Relaxed structures: SrHgSn

A uniaxial stress strained SrHgSn along [0001]. Positive strain is tensile. The atoms and the rest of the lattice relaxed, so that the only stress is the imposed one.

SrHgSn (P63mc), relaxed in r2SCAN (our DFT code):
{"group": "P6_3mc", "cell": {"a": 4.929, "c": 8.356}, "sites": [["Hg", "2b", "1/3", "2/3", 0.2043], ["Sn", "2b", "1/3", "2/3", 0.7818], ["Sr", "2a", 0, 0, 0.4996]]}

SrHgSn (P63mc), relaxed in LDA (VASP):
{"group": "P6_3mc", "cell": {"a": 4.873, "c": 7.875}, "sites": [["Hg", "2b", "1/3", "2/3", 0.1972], ["Sn", "2b", "1/3", "2/3", 0.7878], ["Sr", "2a", 0, 0, 0.0007]]}

SrHgSn (P63mc), relaxed in BEEF-vdW (VASP):
{"group": "P6_3mc", "cell": {"a": 5.072, "c": 8.361}, "sites": [["Hg", "2b", "1/3", "2/3", 0.1996], ["Sn", "2b", "1/3", "2/3", 0.7855], ["Sr", "2a", 0, 0, 0.0006]]}

SrHgSn (P63mc), relaxed in r2SCAN+SOC (our DFT code):
{"group": "P6_3mc", "cell": {"a": 4.901, "c": 8.408}, "sites": [["Hg", "2b", "1/3", "2/3", 0.206], ["Sn", "2b", "1/3", "2/3", 0.7802], ["Sr", "2a", 0, 0, 0.4995]]}

SrHgSn (P63mc), relaxed in HSE06 (our DFT code):
{"group": "P6_3mc", "cell": {"a": 4.952, "c": 8.229}, "sites": [["Hg", "2b", "1/3", "2/3", 0.2017], ["Sn", "2b", "1/3", "2/3", 0.7853], ["Sr", "2a", 0, 0, 0.4987]]}

SrHgSn (P63mc), relaxed in rev-vdW-DF2 (CP2K):
{"group": "P6_3mc", "cell": {"a": 5.028, "c": 8.22}, "sites": [["Hg", "2b", "1/3", "2/3", 0.1963], ["Sn", "2b", "1/3", "2/3", 0.7873], ["Sr", "2a", 0, 0, 0.0022]]}

SrHgSn (P63mc), -2% uniaxial strain along [0001], relaxed in r2SCAN (our DFT code):
{"group": "P6_3mc", "cell": {"a": 4.951, "c": 8.19}, "sites": [["Hg", "2b", "1/3", "2/3", 0.2009], ["Sn", "2b", "1/3", "2/3", 0.7846], ["Sr", "2a", 0, 0, 0.0002]]}

SrHgSn (P63mc), -2% uniaxial strain along [0001], relaxed in PBEsol (our DFT code):
{"group": "P6_3mc", "cell": {"a": 4.937, "c": 7.843}, "sites": [["Hg", "2b", "1/3", "2/3", 0.1978], ["Sn", "2b", "1/3", "2/3", 0.7872], ["Sr", "2a", 0, 0, 0.0008]]}

SrHgSn (P63mc), -2% uniaxial strain along [0001], relaxed in BEEF-vdW (VASP):
{"group": "P6_3mc", "cell": {"a": 5.093, "c": 8.193}, "sites": [["Hg", "2b", "1/3", "2/3", 0.1979], ["Sn", "2b", "1/3", "2/3", 0.7868], ["Sr", "2a", 0, 0, 0.0009]]}

SrHgSn (P63mc), -2% uniaxial strain along [0001], relaxed in r2SCAN+SOC (our DFT code):
{"group": "P6_3mc", "cell": {"a": 4.923, "c": 8.241}, "sites": [["Hg", "2b", "1/3", "2/3", 0.2023], ["Sn", "2b", "1/3", "2/3", 0.7833], ["Sr", "2a", 0, 0, 0.0001]]}

SrHgSn (P63mc), -2% uniaxial strain along [0001], relaxed in HSE06 (our DFT code):
{"group": "P6_3mc", "cell": {"a": 4.972, "c": 8.064}, "sites": [["Hg", "2b", "1/3", "2/3", 0.1988], ["Sn", "2b", "1/3", "2/3", 0.7875], ["Sr", "2a", 0, 0, 0.4994]]}

SrHgSn (P63mc), -2% uniaxial strain along [0001], relaxed in rev-vdW-DF2 (CP2K):
{"group": "P6_3mc", "cell": {"a": 5.049, "c": 8.053}, "sites": [["Hg", "2b", "1/3", "2/3", 0.1955], ["Sn", "2b", "1/3", "2/3", 0.7879], ["Sr", "2a", 0, 0, 0.0023]]}

SrHgSn (P63mc), -1% uniaxial strain along [0001], relaxed in r2SCAN (our DFT code):
{"group": "P6_3mc", "cell": {"a": 4.94, "c": 8.274}, "sites": [["Hg", "2b", "1/3", "2/3", 0.2025], ["Sn", "2b", "1/3", "2/3", 0.7833], ["Sr", "2a", 0, 0, 0.4999]]}

SrHgSn (P63mc), -1% uniaxial strain along [0001], relaxed in PBEsol (our DFT code):
{"group": "P6_3mc", "cell": {"a": 4.927, "c": 7.923}, "sites": [["Hg", "2b", "1/3", "2/3", 0.1982], ["Sn", "2b", "1/3", "2/3", 0.7869], ["Sr", "2a", 0, 0, 0.0006]]}

SrHgSn (P63mc), -1% uniaxial strain along [0001], relaxed in BEEF-vdW (VASP):
{"group": "P6_3mc", "cell": {"a": 5.083, "c": 8.277}, "sites": [["Hg", "2b", "1/3", "2/3", 0.1986], ["Sn", "2b", "1/3", "2/3", 0.7864], ["Sr", "2a", 0, 0, 0.0008]]}

SrHgSn (P63mc), -1% uniaxial strain along [0001], relaxed in r2SCAN+SOC (our DFT code):
{"group": "P6_3mc", "cell": {"a": 4.912, "c": 8.325}, "sites": [["Hg", "2b", "1/3", "2/3", 0.2041], ["Sn", "2b", "1/3", "2/3", 0.7818], ["Sr", "2a", 0, 0, 0.4998]]}

SrHgSn (P63mc), -1% uniaxial strain along [0001], relaxed in HSE06 (our DFT code):
{"group": "P6_3mc", "cell": {"a": 4.962, "c": 8.146}, "sites": [["Hg", "2b", "1/3", "2/3", 0.2001], ["Sn", "2b", "1/3", "2/3", 0.7865], ["Sr", "2a", 0, 0, 0.499]]}

SrHgSn (P63mc), -1% uniaxial strain along [0001], relaxed in rev-vdW-DF2 (CP2K):
{"group": "P6_3mc", "cell": {"a": 5.039, "c": 8.135}, "sites": [["Hg", "2b", "1/3", "2/3", 0.1957], ["Sn", "2b", "1/3", "2/3", 0.7878], ["Sr", "2a", 0, 0, 0.0022]]}

SrHgSn (P63mc), +1% uniaxial strain along [0001], relaxed in r2SCAN (our DFT code):
{"group": "P6_3mc", "cell": {"a": 4.918, "c": 8.441}, "sites": [["Hg", "2b", "1/3", "2/3", 0.2062], ["Sn", "2b", "1/3", "2/3", 0.7802], ["Sr", "2a", 0, 0, 0.4993]]}

SrHgSn (P63mc), +1% uniaxial strain along [0001], relaxed in PBEsol (our DFT code):
{"group": "P6_3mc", "cell": {"a": 4.908, "c": 8.083}, "sites": [["Hg", "2b", "1/3", "2/3", 0.1997], ["Sn", "2b", "1/3", "2/3", 0.7857], ["Sr", "2a", 0, 0, 0.0003]]}

SrHgSn (P63mc), +1% uniaxial strain along [0001], relaxed in BEEF-vdW (VASP):
{"group": "P6_3mc", "cell": {"a": 5.062, "c": 8.444}, "sites": [["Hg", "2b", "1/3", "2/3", 0.2008], ["Sn", "2b", "1/3", "2/3", 0.7845], ["Sr", "2a", 0, 0, 0.0004]]}

SrHgSn (P63mc), +1% uniaxial strain along [0001], relaxed in r2SCAN+SOC (our DFT code):
{"group": "P6_3mc", "cell": {"a": 4.89, "c": 8.493}, "sites": [["Hg", "2b", "1/3", "2/3", 0.2081], ["Sn", "2b", "1/3", "2/3", 0.7784], ["Sr", "2a", 0, 0, 0.4992]]}

SrHgSn (P63mc), +1% uniaxial strain along [0001], relaxed in HSE06 (our DFT code):
{"group": "P6_3mc", "cell": {"a": 4.942, "c": 8.311}, "sites": [["Hg", "2b", "1/3", "2/3", 0.2036], ["Sn", "2b", "1/3", "2/3", 0.7838], ["Sr", "2a", 0, 0, 0.4983]]}

SrHgSn (P63mc), +1% uniaxial strain along [0001], relaxed in rev-vdW-DF2 (CP2K):
{"group": "P6_3mc", "cell": {"a": 5.019, "c": 8.3}, "sites": [["Hg", "2b", "1/3", "2/3", 0.1969], ["Sn", "2b", "1/3", "2/3", 0.7868], ["Sr", "2a", 0, 0, 0.002]]}

SrHgSn (P63mc), +2% uniaxial strain along [0001], relaxed in r2SCAN (our DFT code):
{"group": "P6_3mc", "cell": {"a": 4.908, "c": 8.524}, "sites": [["Hg", "2b", "1/3", "2/3", 0.2082], ["Sn", "2b", "1/3", "2/3", 0.7785], ["Sr", "2a", 0, 0, 0.4991]]}

SrHgSn (P63mc), +2% uniaxial strain along [0001], relaxed in PBEsol (our DFT code):
{"group": "P6_3mc", "cell": {"a": 4.899, "c": 8.163}, "sites": [["Hg", "2b", "1/3", "2/3", 0.2007], ["Sn", "2b", "1/3", "2/3", 0.7849], ["Sr", "2a", 0, 0, 0.0001]]}

SrHgSn (P63mc), +2% uniaxial strain along [0001], relaxed in LDA (VASP):
{"group": "P6_3mc", "cell": {"a": 4.855, "c": 8.034}, "sites": [["Hg", "2b", "1/3", "2/3", 0.1985], ["Sn", "2b", "1/3", "2/3", 0.7867], ["Sr", "2a", 0, 0, 0.0005]]}

SrHgSn (P63mc), +2% uniaxial strain along [0001], relaxed in BEEF-vdW (VASP):
{"group": "P6_3mc", "cell": {"a": 5.052, "c": 8.528}, "sites": [["Hg", "2b", "1/3", "2/3", 0.2021], ["Sn", "2b", "1/3", "2/3", 0.7834], ["Sr", "2a", 0, 0, 0.0002]]}

SrHgSn (P63mc), +2% uniaxial strain along [0001], relaxed in r2SCAN+SOC (our DFT code):
{"group": "P6_3mc", "cell": {"a": 4.879, "c": 8.577}, "sites": [["Hg", "2b", "1/3", "2/3", 0.2101], ["Sn", "2b", "1/3", "2/3", 0.7765], ["Sr", "2a", 0, 0, 0.499]]}

SrHgSn (P63mc), +2% uniaxial strain along [0001], relaxed in HSE06 (our DFT code):
{"group": "P6_3mc", "cell": {"a": 4.932, "c": 8.393}, "sites": [["Hg", "2b", "1/3", "2/3", 0.2057], ["Sn", "2b", "1/3", "2/3", 0.7821], ["Sr", "2a", 0, 0, 0.4979]]}

SrHgSn (P63mc), +2% uniaxial strain along [0001], relaxed in rev-vdW-DF2 (CP2K):
{"group": "P6_3mc", "cell": {"a": 5.009, "c": 8.382}, "sites": [["Hg", "2b", "1/3", "2/3", 0.1978], ["Sn", "2b", "1/3", "2/3", 0.7861], ["Sr", "2a", 0, 0, 0.0018]]}

SrHgSn (P63mc), +2% uniaxial strain along [0001], other dimensions held, relaxed in r2SCAN (our DFT code):
{"group": "P6_3mc", "cell": {"a": 4.929, "c": 8.524}, "sites": [["Hg", "2b", "1/3", "2/3", 0.2077], ["Sn", "2b", "1/3", "2/3", 0.7788], ["Sr", "2a", 0, 0, 0.4993]]}

SrHgSn (P63mc), +2% uniaxial strain along [0001], other dimensions held, relaxed in PBEsol (our DFT code):
{"group": "P6_3mc", "cell": {"a": 4.917, "c": 8.163}, "sites": [["Hg", "2b", "1/3", "2/3", 0.2003], ["Sn", "2b", "1/3", "2/3", 0.7851], ["Sr", "2a", 0, 0, 0.0003]]}

SrHgSn (P63mc), +2% uniaxial strain along [0001], other dimensions held, relaxed in BEEF-vdW (VASP):
{"group": "P6_3mc", "cell": {"a": 5.072, "c": 8.528}, "sites": [["Hg", "2b", "1/3", "2/3", 0.2017], ["Sn", "2b", "1/3", "2/3", 0.7836], ["Sr", "2a", 0, 0, 0.0004]]}

SrHgSn (P63mc), +2% uniaxial strain along [0001], other dimensions held, relaxed in r2SCAN+SOC (our DFT code):
{"group": "P6_3mc", "cell": {"a": 4.901, "c": 8.577}, "sites": [["Hg", "2b", "1/3", "2/3", 0.2096], ["Sn", "2b", "1/3", "2/3", 0.7769], ["Sr", "2a", 0, 0, 0.4992]]}

SrHgSn (P63mc), +2% uniaxial strain along [0001], other dimensions held, relaxed in HSE06 (our DFT code):
{"group": "P6_3mc", "cell": {"a": 4.952, "c": 8.393}, "sites": [["Hg", "2b", "1/3", "2/3", 0.2053], ["Sn", "2b", "1/3", "2/3", 0.7823], ["Sr", "2a", 0, 0, 0.4981]]}

SrHgSn (P63mc), +2% uniaxial strain along [0001], other dimensions held, relaxed in rev-vdW-DF2 (CP2K):
{"group": "P6_3mc", "cell": {"a": 5.028, "c": 8.382}, "sites": [["Hg", "2b", "1/3", "2/3", 0.1974], ["Sn", "2b", "1/3", "2/3", 0.7863], ["Sr", "2a", 0, 0, 0.002]]}
